Monoclinic NiSb2VO6 from first principles

The starting structure is that of Bi2MnNiO6 (P21/c), with Mn replaced by V, and Bi replaced by Sb.

Method
VASP relaxed the atoms and the lattice in PBE+U, with PBE PAW potentials (O, V_pv, Ni_pv, Sb), a 520 eV cutoff, Gaussian smearing of 0.05 eV, U = 3.25 eV on V d, U = 6.2 eV on Ni d and 5×4×3 k-points along the computed cell's own vectors. r2SCAN was run once at that geometry, with no U, from the same starting spins. The spins are collinear and spin–orbit coupling is left out, so no moment has an orbital part. An atom's moment is the part within a sphere round it, so the atoms' moments needn't add up to the cell's. In a test, such moments on V to Ni lay typically 0.2 to 0.4 μB from measured ordered moments. In a test, a search of spin orders like the one below ended with antiparallel spins for three in four known antiferromagnets, and with parallel ones for seven in eight ferromagnets.

Computing times, on virtual CPUs of a shared server
Method | k-points | Work | Runs | Total CPU time
PBE+U (VASP) | 5×4×3 | 1 cell of 20 atoms, relaxed | 8 | 13 h
r2SCAN (VASP) | 5×4×3 | 1 cell of 20 atoms, fixed geometry | 1 | 53 min
A total includes any relaxation, mostly from another method's geometry, and further runs for band edges, spin states, other properties or references, whose cells and meshes can differ.

The PBE+U formation energy is against the pure elements, each relaxed by the same method but with no U on V or Ni. It includes the fitted corrections of Wang et al. (2021) that the Materials Project uses: −0.687 eV for each O, −1.700 eV for each V and −2.541 eV for each Ni. In a test on known compounds, such values lay typically 0.05 eV per atom from measured enthalpies, and over 0.18 in one case of ten. It doesn't show whether the crystal is stable against other compounds.

Structure
The crystal is monoclinic, P21/c (No. 14), with a = 5.403 Å, b = 5.827 Å, c = 9.564 Å, β = 122.6°. These and the sites are of the conventional cell, and the computed one has 20 atoms.

Element | Site | Position | Spin moment in PBE+U (μB) | Spin moment in r2SCAN (μB)
O | 4e | 0.8488, 0.2497, 0.0580 | −0.02 | 0.00
O | 4e | 0.3091, 0.1850, 0.4917 | 0.01 | 0.03
O | 4e | 0.6806, 0.0524, 0.2567 | 0.02 | 0.04
V | 2c | 0, 0, 1/2 | 1.11 | 1.10
Ni | 2b | 1/2, 0, 0 | 1.79 | 1.67
Sb | 4e | 0.7043, 0.4044, 0.2075 | 0.00 | 0.00

Results
Net spin moment of the 20-atom cell: PBE+U gives 6.00 μB, r2SCAN gives 5.99 μB
Formation energy: PBE+U gives −1.785 eV/atom
Volume: PBE+U gives 12.69 Å³ per atom

In PBE+U the state given has parallel spins, and a gap at the computed k-points. Its spins started with sizes of 3 μB on V and 3 μB on Ni. The crystal was first relaxed from a start with parallel spins, and two other patterns of signs were then tried at that geometry. The first state is the one given. The nearest other had antiparallel spins that cancel, and lay 5 meV per atom of Ni or V above it. So small a difference leaves the true order open. The relaxation kept the symmetry of the atoms and their starting spins. Any distortions of under 0.02 Å were then averaged out.